Relaxed structures: Si3N4

Biaxial strain was applied to Si3N4 in the (111) plane. Positive strain is tensile. The atoms and the rest of the lattice relaxed, so that the only stress is the imposed one.

Si3N4 (I-43d), -0.5% biaxial strain in the (111) plane, relaxed in PBE (VASP):
{"group": "R3c", "cell": {"a": 9.13, "c": 5.631}, "sites": [["N", "6a", 0, 0, 0.4382], ["N", "18b", 0.1458, 0.3541, 0.8539], ["Si", "18b", 0.1668, 0.458, 0.5834]]}

Si3N4 (I-43d), -0.5% biaxial strain in the (111) plane, relaxed in SCAN (VASP):
{"group": "R3c", "cell": {"a": 9.051, "c": 5.582}, "sites": [["N", "6a", 0, 0, 0.438], ["N", "18b", 0.1458, 0.3541, 0.854], ["Si", "18b", 0.1668, 0.458, 0.5834]]}

Si3N4 (I-43d), -1% biaxial strain in the (111) plane, relaxed in PBE (VASP):
{"group": "R3c", "cell": {"a": 9.084, "c": 5.643}, "sites": [["N", "6a", 0, 0, 0.4391], ["N", "18b", 0.1459, 0.3539, 0.8535], ["Si", "18b", 0.167, 0.4576, 0.5834]]}

Si3N4 (I-43d), -1% biaxial strain in the (111) plane, relaxed in SCAN (VASP):
{"group": "R3c", "cell": {"a": 9.006, "c": 5.594}, "sites": [["N", "6a", 0, 0, 0.439], ["N", "18b", 0.1459, 0.354, 0.8536], ["Si", "18b", 0.167, 0.4577, 0.5834]]}

Si3N4 (I-43d), -1.5% biaxial strain in the (111) plane, relaxed in PBE (VASP):
{"group": "R3c", "cell": {"a": 9.038, "c": 5.656}, "sites": [["N", "6a", 0, 0, 0.4401], ["N", "18b", 0.146, 0.3537, 0.8532], ["Si", "18b", 0.1671, 0.4572, 0.5834]]}

Si3N4 (I-43d), -1.5% biaxial strain in the (111) plane, relaxed in SCAN (VASP):
{"group": "R3c", "cell": {"a": 8.96, "c": 5.607}, "sites": [["N", "6a", 0, 0, 0.44], ["N", "18b", 0.146, 0.3538, 0.8532], ["Si", "18b", 0.1671, 0.4573, 0.5835]]}

Si3N4 (I-43d), -1.5% biaxial strain in the (111) plane, other dimensions held, relaxed in PBE (VASP):
{"group": "R3c", "cell": {"a": 9.038, "c": 5.619}, "sites": [["N", "6a", 0, 0, 0.4404], ["N", "18b", 0.1463, 0.3535, 0.8531], ["Si", "18b", 0.167, 0.4576, 0.5834]]}

Si3N4 (I-43d), -1.5% biaxial strain in the (111) plane, other dimensions held, relaxed in SCAN (VASP):
{"group": "R3c", "cell": {"a": 8.96, "c": 5.571}, "sites": [["N", "6a", 0, 0, 0.4403], ["N", "18b", 0.1463, 0.3535, 0.8531], ["Si", "18b", 0.167, 0.4576, 0.5834]]}
